Computed properties of VSn3S6Se2 (C2)

VSn3S6Se2 was derived from TiSn3S6Se2 (C2; itself made from SnS2 by substitution) by replacing Ti by V.

How was it computed?
VASP relaxed the cell in PBEsol, with PBE PAW potentials (S, V_sv, Se, Sn_d), a 500 eV cutoff, Gaussian smearing of 0.1 eV. A copy was also relaxed with the machine-learned potential SevenNet-l3i5.

Computing times, on virtual CPUs of a shared Intel Xeon server
Method | k-points | One run
PBEsol (VASP) | 6×6×6 | 2.9 min on 16 CPUs
HSE06 (VASP) | 3×3×3 | 36 min on 16 CPUs
SevenNet-l3i5 | n/a | under 1 s on 1 CPU
One run is the wall time to compute the 12-atom cell from scratch, at fixed geometry with those k-points, plus any analysis of its bands, orbitals and charges, which differs between methods.

The formation energy's elemental references include the S8 molecule. The density of states is a broadened average over interpolated bands, and can be 20% or more from the value at the Fermi level itself. The spins were started parallel, and another order may lie lower.

What does the calculation predict?
Property | PBEsol | SevenNet-l3i5
Formation energy (eV/atom) | −0.453 | −0.443
Spin moment per atom (μB) | 0.08 | n/a
Volume per atom (Å³) | 23.02 | 24.31
Bulk modulus (GPa) | n/a | 33
Density of states within 0.4 eV of E_F (states/eV per atom) | 0.38 | n/a

It has no band gap in PBEsol, and the states at the Fermi level are mainly V d and S p.

What is known of its stability?
At 0 K, SevenNet-l3i5 finds no imaginary vibration at the zone centre.

Where are the atoms?
data_VSn3S6Se2
_symmetry_space_group_name_H-M 'C2'
_symmetry_Int_Tables_number 5
_cell_length_a 12.463
_cell_length_b 7.297
_cell_length_c 7.288
_cell_angle_alpha 90
_cell_angle_beta 123.54
_cell_angle_gamma 90
loop_
_atom_site_label
_atom_site_fract_x
_atom_site_fract_y
_atom_site_fract_z
S1 0.2516 0.13 0.2522
S2 0.2279 0.6199 0.2257
S3 0.008 0.3879 0.7686
V1 0 0.5858 0
Se1 0.0172 0.8712 0.2391
Sn1 0 0.6368 0.5
Sn2 0.2611 0.3796 0.0061